Computed properties of Mg2ScAu2Ga2 (R-3m)

The starting structure is a calculated one from the Alexandria database (agm004551584).

VASP relaxed the cell in r2SCAN, with PBE PAW potentials (Mg, Sc_sv, Ga_d, Au), a 500 eV cutoff, Gaussian smearing of 0.1 eV. A copy was also relaxed with the machine-learned potential PET-OMat-S.

Computing times, on virtual CPUs of a shared Intel Xeon server
Method | k-points | One run
r2SCAN (VASP) | 9×9×9 | not given
r2SCAN (GPAW) | 9×9×9 | 13 min on 8 CPUs
MS2 (VASP) | 9×9×9 | not given
HSE06 (VASP) | 8×8×8 | not given
PET-OMat-S | n/a | under 1 s on 1 CPU
One run is the wall time to compute the 7-atom cell from scratch, at fixed geometry with those k-points, plus any analysis of its bands, orbitals and charges, which differs between methods. HSE06 (VASP) takes its exact exchange from every second k-point along each axis.

The density of states is a broadened average over interpolated bands, and can be 20% or more from the value at the Fermi level itself.

The crystal is trigonal (R-3m). Its primitive cell in POSCAR format:
Mg2ScAu2Ga2
1.0
-2.2206 3.8463 0
2.2206 3.8463 0
-2.2206 -1.2821 -7.5901
Mg Sc Ga Au
2 1 2 2
Direct
0.1322 0.7357 0.6035
0.8678 0.2643 0.3965
0 0 0
0.3928 0.2144 0.8217
0.6072 0.7856 0.1783
0.2558 0.4883 0.2325
0.7442 0.5117 0.7675

Property | Method and value
Formation energy (eV/atom) | r2SCAN gives −0.588, PET-OMat-S gives −0.542
Volume per atom (Å³) | r2SCAN gives 18.52, PET-OMat-S gives 19.03
Bulk modulus (GPa) | PET-OMat-S gives 78
Density of states at E_F (states/eV per atom) | r2SCAN gives 0.30

It has no band gap in r2SCAN. It has none in HSE06 either.

At 0 K, PET-OMat-S finds no imaginary vibration in a supercell of 28 atoms.